Trigonal Ag2ZrWS6 from first principles

This crystal was modelled from Ag2HfWS6 (R3; itself made from LiTaO3 by substitution) by replacing Hf by Zr.

How was it computed?
VASP relaxed the cell in PBE, with PBE PAW potentials (S, Zr_sv, Ag, W_sv), a 450 eV cutoff, Gaussian smearing of 0.1 eV. That geometry also served for the hybrid HSE06@PBE (GPAW). A copy was also relaxed with the machine-learned potential MACE-MPA-0.

Computing times, on virtual CPUs of a shared server
Method | k-points | One run
PBE (VASP) | 6×6×6 | not given
HSE06@PBE (GPAW) | 3×3×3 | 98 s on 4 CPUs
MACE-MPA-0 | n/a | under 1 s on 1 CPU
One run is the wall time to compute the 10-atom cell from scratch, at fixed geometry with those k-points, plus any analysis of its bands, orbitals and charges, which differs between methods.

The HSE06@PBE k-mesh misses a band edge, which was reached by a step of 0.14 eV along the PBE bands. Spin-orbit coupling is left out of the properties listed below, though the crystal holds W. The formation energy's elemental references include the S8 molecule. In PBE, the conduction edge lies off the points of symmetry and was only roughly located, which at times puts the electron mass 10% or more off.

What does the calculation predict?
Band gap (eV): PBE gives 0.31, HSE06@PBE gives 1.13
Formation energy (eV/atom): PBE gives −0.504, MACE-MPA-0 gives −0.492
Volume per atom (Å³): PBE gives 20.87, MACE-MPA-0 gives 20.66
Harmonic-mean electron mass (m_e): PBE gives 0.511

In PBE the gap is indirect; the valence edge is mainly S p and Ag d.

What is known of its stability?
At 0 K, MACE-MPA-0 finds almost no stiffness against one strain.

Where are the atoms?
The crystal is trigonal (R3). Its primitive cell in POSCAR format:
Ag2ZrWS6
1.0
3.2324 1.8662 5.7647
-3.2324 1.8662 5.7647
0 -3.7325 5.7647
S Ag Zr W
6 2 1 1
Direct
0.8635 0.6035 0.2429
0.3786 0.7271 0.1296
0.7271 0.1296 0.3786
0.1296 0.3786 0.7271
0.2429 0.8635 0.6035
0.6035 0.2429 0.8635
0.2982 0.2982 0.2982
0.7133 0.7133 0.7133
0.0086 0.0086 0.0086
0.5111 0.5111 0.5111